ZrTaNb2N4 (P3m1)

ZrTaNb2N4 was built from TiTaW2N4 (P3m1; itself made from WN by substitution) by replacing W by Mo, then replacing Ti by Zr, then replacing Mo by Nb.

Method
VASP relaxed the cell in PBE, with PBE PAW potentials (N, Zr_sv, Nb_sv, Ta_pv), a 520 eV cutoff, Gaussian smearing of 0.1 eV. A copy was also relaxed with the machine-learned potential PET-OMat-S.

Computing times, on virtual CPUs of a shared server
Method | k-points | One run
PBE (VASP) | 12×12×4 | 2 min on 2 CPUs
r2SCAN (VASP) | 12×12×4 | 5.9 min on 2 CPUs
PET-OMat-S | n/a | under 1 s on 1 CPU
One run is the wall time to compute the 8-atom cell from scratch, at fixed geometry with those k-points, plus any analysis of its bands, orbitals and charges, which differs between methods.

The cell's proportions changed by 26% as it relaxed. The density of states is a broadened average over interpolated bands, and can be 20% or more from the value at the Fermi level itself.

Structure
data_ZrTaNb2N4
_symmetry_space_group_name_H-M 'P3m1'
_symmetry_Int_Tables_number 156
_cell_length_a 3.681
_cell_length_b 3.681
_cell_length_c 8.83
_cell_angle_alpha 90
_cell_angle_beta 90
_cell_angle_gamma 120
loop_
_atom_site_label
_atom_site_fract_x
_atom_site_fract_y
_atom_site_fract_z
N1 0.3333 0.6667 0.9709
N2 0.6667 0.3333 0.2158
N3 0.3333 0.6667 0.4665
N4 0.6667 0.3333 0.7217
Zr1 0.6667 0.3333 0.4705
Ta1 0.3333 0.6667 0.2114
Nb1 0.3333 0.6667 0.727
Nb2 0.6667 0.3333 0.9662

Stability
At 0 K, PET-OMat-S finds no imaginary vibration in a supercell of 32 atoms.

Properties
Formation energy (eV/atom): PBE gives −1.120, PET-OMat-S gives −1.133
Volume per atom (Å³): PBE gives 12.95, PET-OMat-S gives 13.09
Bulk modulus (GPa): PET-OMat-S gives 232
Density of states at E_F (states/eV per atom): PBE gives 0.38

It has no band gap in PBE, and the states at the Fermi level are mainly Nb d and Ta d.